C2HgN2Te2 (P21/c)

C2HgN2Te2 was modelled from C2HgN2Se2 (P21/c) by replacing Se by Te.

HSE06+D3: hybrid DFT (VASP), gave the structure
G0W0@HSE06: many-body GW (VASP), at the HSE06+D3 geometry

Computing times, on virtual CPUs of a shared AMD EPYC server
Method | k-points | One run
HSE06+D3 (VASP) | 2×3×1 | not given
r2SCAN+D3(BJ) (our DFT code) | 4×6×2 | 80 s on 1 CPU
MN12-SX (VASP) | 2×3×1 | not given
G0W0@HSE06 (VASP) | 2×3×1 | not given
evGW@r2SCAN (VASP) | 2×3×1 | not given
G0W0+BSE (VASP) | 4×6×2 | not given
One run is the wall time to compute the 14-atom cell from scratch, at fixed geometry with those k-points, plus any analysis of its bands, orbitals and charges, which differs between methods. Semilocal runs correct the energies, forces and stresses of HSE06+D3 (VASP) for a coarse k-mesh, and a single run's time leaves them out. The time of a method with +BSE in its name includes its semilocal bands and screening, but not the run whose gap it borrows.

A machine-learned potential finds that this structure, once disturbed, distorts and gains at least 12 meV per atom. The G0W0@HSE06 k-mesh misses a band edge, which was reached by a step of 0.11 eV along the r2SCAN+D3(BJ) bands. Spin-orbit coupling is left out of the properties listed below, though the crystal holds Hg and Te. HSE06+D3 (VASP): In tests on layered crystals, this functional mostly had a layer's own lattice within 1%, but put the layers 2 to 3% too far apart. The HSE06+D3 k-mesh is coarse, which can put its gap about 0.1 eV off.

The crystal is monoclinic (P21/c). Its primitive cell in POSCAR format:
C2HgN2Te2
1.0
6.0194 0 -0.1973
0 4.5869 0
-0.9285 0 13.7681
C N Te Hg
4 4 4 2
Direct
0.4678 0.6749 0.1331
0.5322 0.3251 0.8669
0.5322 0.1749 0.3669
0.4678 0.8251 0.6331
0.3407 0.319 0.8709
0.6593 0.681 0.1291
0.6593 0.819 0.6291
0.3407 0.181 0.3709
0.1308 0.6448 0.148
0.8692 0.3552 0.852
0.8692 0.1448 0.352
0.1308 0.8552 0.648
0 0.5 0.5
0 0 0

Method | Band gap (eV) | Volume per atom (Å³)
HSE06+D3 | 2.58 | 27.09
G0W0@HSE06 | 3.58 | n/a

In HSE06+D3 the gap is indirect; the valence edge is mainly Te p. evGW@r2SCAN tends to overestimate gaps. The self-consistent evGW@r2SCAN in the program VASP gives a band gap of 3.85 eV. Local-orbital LDA in the program CP2K disagrees on the volume per atom, giving 23.73 Å³. BEEF-vdW in the program VASP disagrees on the volume per atom, giving 30.14 Å³. GLLB-SC in the program GPAW has no result, as it didn't converge within the allowed steps. Excitons were added by the Bethe-Salpeter equation (G0W0+BSE, in VASP), on r2SCAN bands moved rigidly to the gap of G0W0@HSE06. In tests, such excitons' binding energies lay 10 to 90% above those of published calculations. The ions are held still. In a polar crystal their screening weakens the real binding, at times severalfold if it is well under 1 eV. The equation's k-mesh and limited bands can put its refractive index 5% off, or 10% near the absorption edge. Too narrow a borrowed gap puts the excitons too low by as much, and an index too high. In G0W0+BSE, the lowest direct exciton's binding energy is 0.73 eV, the lowest bright exciton's energy is 3.17 eV and the mean refractive index at 589 nm is 2.21. The binding energy counts from the smallest direct gap, and that exciton is dark or weak.

At 0 K, HSE06+D3 finds no imaginary vibration at the zone centre, though the machine-learned potential PET-MAD-S 1.6+D3(BJ) finds a vibration that is very soft or unstable. In r2SCAN+D3(BJ) it is unstable against its elements.